Crystal record: Zn3Zr2TiN6 (C2/m)

This crystal was built from MgTiN2 (R-3m) by replacing 66.7% of the Ti by Zr in an ordered pattern, then replacing Mg by Zn.

Method
We optimised the atoms and lattice with plane-wave r2SCAN in our DFT code, keeping the symmetry. For comparison we relaxed it with the hybrid HSE06 (our DFT code) and PBEsol (our DFT code).

Computing times, on virtual CPUs of a shared AMD EPYC server
Method | k-points | One run
r2SCAN (our DFT code) | 8×8×7 | 2.5 min on 1 CPU
PBEsol (our DFT code) | 8×8×7 | 83 s on 1 CPU
r2SCAN+SOC (our DFT code) | 8×8×7 | 2.7 min on 2 CPUs
TASK (VASP) | 8×8×7 | not given
HSE06 (our DFT code) | 8×8×7 | 1.9 min on 8 CPUs
HSEsol+SOC (our DFT code) | 3×3×3 | 3.3 min on 2 CPUs
One run is the wall time to compute the 12-atom cell from scratch, at fixed geometry with those k-points, plus any analysis of its bands, orbitals and charges, which differs between methods. Semilocal runs correct the energies, forces and stresses of HSEsol+SOC (our DFT code) for a coarse k-mesh, and a single run's time leaves them out.

A machine-learned potential finds that this structure, once disturbed, distorts and gains at least 90 meV per atom.

Structure
Monoclinic, C2/m (No. 12), with a = 5.435 Å, b = 9.765 Å, c = 5.169 Å, β = 101.4°
N 4i (0.225, 0, 0.730), 8j (0.294, 0.159, 0.274)
Zn 4g (0, 0.350, 0), 2a (0, 0, 0)
Zr 4h (0, 0.168, 1/2)
Ti 2d (0, 1/2, 1/2)

Zr has 6 N at 2.16 to 2.24 Å; Ti has 6 N at 2.09 to 2.12 Å.

Properties
Property | r2SCAN | HSE06 | PBEsol
Band gap (eV) | 1.25 | 1.98 | 0.87
Formation energy (eV/atom) | −0.986 | −0.891 | −0.892
Volume per atom (Å³) | 11.20 | 10.83 | 10.94
Bulk modulus (GPa) | n/a | n/a | 136
Harmonic-mean electron mass (m_e) | n/a | 0.597 | n/a
Harmonic-mean hole mass (m_e) | 0.54 | n/a | 0.54

In r2SCAN the gap is indirect; the valence edge is mainly N p; the conduction edge is mainly Ti d and Zr d. Local-orbital AM05 in the program SIESTA disagrees on the harmonic-mean electron mass, giving 0.806 m_e. The machine-learned potential MACE-MPA-0 has no result, as it relaxes the crystal to another structure.

Stability
At 0 K, r2SCAN finds it unstable, with imaginary vibration at the zone centre (down to 140i cm⁻¹).